PtZn2Al (Pmmn)

PtZn2Al was modelled from CuZn2Al (Pmmn) by replacing Cu by Pt.

Method
Structure relaxed by r2SCAN in a DFT program. Relaxed separately: PBEsol and the machine-learned potential PET-OMAD-S.

Computing times, on virtual CPUs of a shared AMD EPYC server
Method | k-points | One run
r2SCAN | 10×8×8 | 70 s on 1 CPU
PBEsol | 10×8×8 | 67 s on 1 CPU
r2SCAN+rVV10 | 10×8×8 | 58 s on 1 CPU
PET-OMAD-S | n/a | under 1 s on 1 CPU
One run is the wall time to compute the 8-atom cell from scratch, at fixed geometry with those k-points, plus any analysis of its bands, orbitals and charges, which differs between methods.

The resistivity is only the part that phonons cause in a perfect, ordered crystal, by the Boltzmann equation with harmonic phonons and no thermal expansion. In tests, half of 74 compounds measured 1.1 to 2 times r2SCAN's value, or 1.2 to 2.1 times PBEsol's, in part from their defects. A quarter measured more, carbides often several times as much, and a few about a third less than was computed. Spin-orbit coupling is left out, and can matter with Pt: in tests with Ta, W, Re, Ir and Pt, leaving it out put the resistivity 4 to 36% low. The mean over directions is the inverse of the mean conductivity, and is near a polycrystal's value.

Properties
Property | r2SCAN | PBEsol | PET-OMAD-S
Formation energy (eV/atom) | −0.512 | −0.484 | −0.507
Volume per atom (Å³) | 14.21 | 14.08 | 14.09
Resistivity from phonons at 300 K (mean over directions), in μΩ cm | 11.4 | 11.7 | n/a
Bulk modulus (GPa) | n/a | 145 | 132

It has no band gap in r2SCAN. The hybrid HSE06 in a DFT program has no result, as its relaxation didn't settle in 14 steps.

Stability
At 0 K, r2SCAN finds no imaginary vibration in a supercell of 96 atoms.

Structure
The crystal is orthorhombic (Pmmn). Its primitive cell in POSCAR format:
PtZn2Al
1.0
4.4367 0 0
0 5.3488 0
0 0 4.7909
Al Pt Zn
2 2 4
Direct
0.5 0 0.1282
0 0.5 0.8718
0.5 0.5 0.1589
0 0 0.8411
0.5 0.2539 0.6507
0 0.2461 0.3493
0.5 0.7461 0.6507
0 0.7539 0.3493